Relaxed structures: Sc4SnSe3

Biaxial strain was applied to Sc4SnSe3 in the (010) plane. Positive strain is tensile. Indices refer to the conventional cell of the ordered crystal (Cmmm). The atoms and the rest of the lattice relaxed, so that the only stress is the imposed one.

Sc4SnSe3 (Cmmm), -0.75% biaxial strain in the (010) plane, relaxed in r2SCAN:
{"group": "Cmmm", "cell": {"a": 7.865, "b": 11.198, "c": 3.893}, "sites": [["Sc", "4g", 0.2423, 0, 0], ["Sc", "4j", 0, 0.2482, 0.5], ["Se", "2d", 0, 0, 0.5], ["Se", "4e", 0.25, 0.25, 0], ["Sn", "2c", 0, 0.5, 0.5]]}

Sc4SnSe3 (Cmmm), -0.75% biaxial strain in the (010) plane, relaxed in PBEsol:
{"group": "Cmmm", "cell": {"a": 7.778, "b": 11.051, "c": 3.834}, "sites": [["Sc", "4g", 0.2386, 0, 0], ["Sc", "4j", 0, 0.246, 0.5], ["Se", "2d", 0, 0, 0.5], ["Se", "4e", 0.25, 0.25, 0], ["Sn", "2c", 0, 0.5, 0.5]]}

Sc4SnSe3 (Cmmm), -0.75% biaxial strain in the (010) plane, relaxed in HSE06:
{"group": "Cmmm", "cell": {"a": 7.839, "b": 11.169, "c": 3.877}, "sites": [["Sc", "4g", 0.2418, 0, 0], ["Sc", "4j", 0, 0.2478, 0.5], ["Se", "2d", 0, 0, 0.5], ["Se", "4e", 0.25, 0.25, 0], ["Sn", "2c", 0, 0.5, 0.5]]}

Sc4SnSe3 (Cmmm), -1.5% biaxial strain in the (010) plane, relaxed in r2SCAN:
{"group": "Cmmm", "cell": {"a": 7.805, "b": 11.223, "c": 3.864}, "sites": [["Sc", "4g", 0.2415, 0, 0], ["Sc", "4j", 0, 0.2483, 0.5], ["Se", "2d", 0, 0, 0.5], ["Se", "4e", 0.25, 0.25, 0], ["Sn", "2c", 0, 0.5, 0.5]]}

Sc4SnSe3 (Cmmm), -1.5% biaxial strain in the (010) plane, relaxed in PBEsol:
{"group": "Cmmm", "cell": {"a": 7.72, "b": 11.073, "c": 3.805}, "sites": [["Sc", "4g", 0.2379, 0, 0], ["Sc", "4j", 0, 0.246, 0.5], ["Se", "2d", 0, 0, 0.5], ["Se", "4e", 0.25, 0.25, 0], ["Sn", "2c", 0, 0.5, 0.5]]}

Sc4SnSe3 (Cmmm), -1.5% biaxial strain in the (010) plane, relaxed in HSE06:
{"group": "Cmmm", "cell": {"a": 7.78, "b": 11.196, "c": 3.848}, "sites": [["Sc", "4g", 0.2411, 0, 0], ["Sc", "4j", 0, 0.248, 0.5], ["Se", "2d", 0, 0, 0.5], ["Se", "4e", 0.25, 0.25, 0], ["Sn", "2c", 0, 0.5, 0.5]]}

Sc4SnSe3 (Cmmm), -2.25% biaxial strain in the (010) plane, relaxed in r2SCAN:
{"group": "Cmmm", "cell": {"a": 7.746, "b": 11.249, "c": 3.834}, "sites": [["Sc", "4g", 0.2407, 0, 0], ["Sc", "4j", 0, 0.2484, 0.5], ["Se", "2d", 0, 0, 0.5], ["Se", "4e", 0.25, 0.25, 0], ["Sn", "2c", 0, 0.5, 0.5]]}

Sc4SnSe3 (Cmmm), -2.25% biaxial strain in the (010) plane, relaxed in PBEsol:
{"group": "Cmmm", "cell": {"a": 7.661, "b": 11.096, "c": 3.776}, "sites": [["Sc", "4g", 0.2373, 0, 0], ["Sc", "4j", 0, 0.246, 0.5], ["Se", "2d", 0, 0, 0.5], ["Se", "4e", 0.25, 0.25, 0], ["Sn", "2c", 0, 0.5, 0.5]]}

Sc4SnSe3 (Cmmm), -2.25% biaxial strain in the (010) plane, relaxed in HSE06:
{"group": "Cmmm", "cell": {"a": 7.72, "b": 11.223, "c": 3.819}, "sites": [["Sc", "4g", 0.2404, 0, 0], ["Sc", "4j", 0, 0.2481, 0.5], ["Se", "2d", 0, 0, 0.5], ["Se", "4e", 0.25, 0.25, 0], ["Sn", "2c", 0, 0.5, 0.5]]}

Sc4SnSe3 (Cmmm), -2.25% biaxial strain in the (010) plane, other dimensions held, relaxed in r2SCAN:
{"group": "Cmmm", "cell": {"a": 7.746, "b": 11.174, "c": 3.834}, "sites": [["Sc", "4g", 0.2408, 0, 0], ["Sc", "4j", 0, 0.248, 0.5], ["Se", "2d", 0, 0, 0.5], ["Se", "4e", 0.25, 0.25, 0], ["Sn", "2c", 0, 0.5, 0.5]]}

Sc4SnSe3 (Cmmm), -2.25% biaxial strain in the (010) plane, other dimensions held, relaxed in PBEsol:
{"group": "Cmmm", "cell": {"a": 7.661, "b": 11.029, "c": 3.776}, "sites": [["Sc", "4g", 0.2375, 0, 0], ["Sc", "4j", 0, 0.2457, 0.5], ["Se", "2d", 0, 0, 0.5], ["Se", "4e", 0.25, 0.25, 0], ["Sn", "2c", 0, 0.5, 0.5]]}

Sc4SnSe3 (Cmmm), -2.25% biaxial strain in the (010) plane, other dimensions held, relaxed in HSE06:
{"group": "Cmmm", "cell": {"a": 7.72, "b": 11.142, "c": 3.819}, "sites": [["Sc", "4g", 0.2405, 0, 0], ["Sc", "4j", 0, 0.2476, 0.5], ["Se", "2d", 0, 0, 0.5], ["Se", "4e", 0.25, 0.25, 0], ["Sn", "2c", 0, 0.5, 0.5]]}
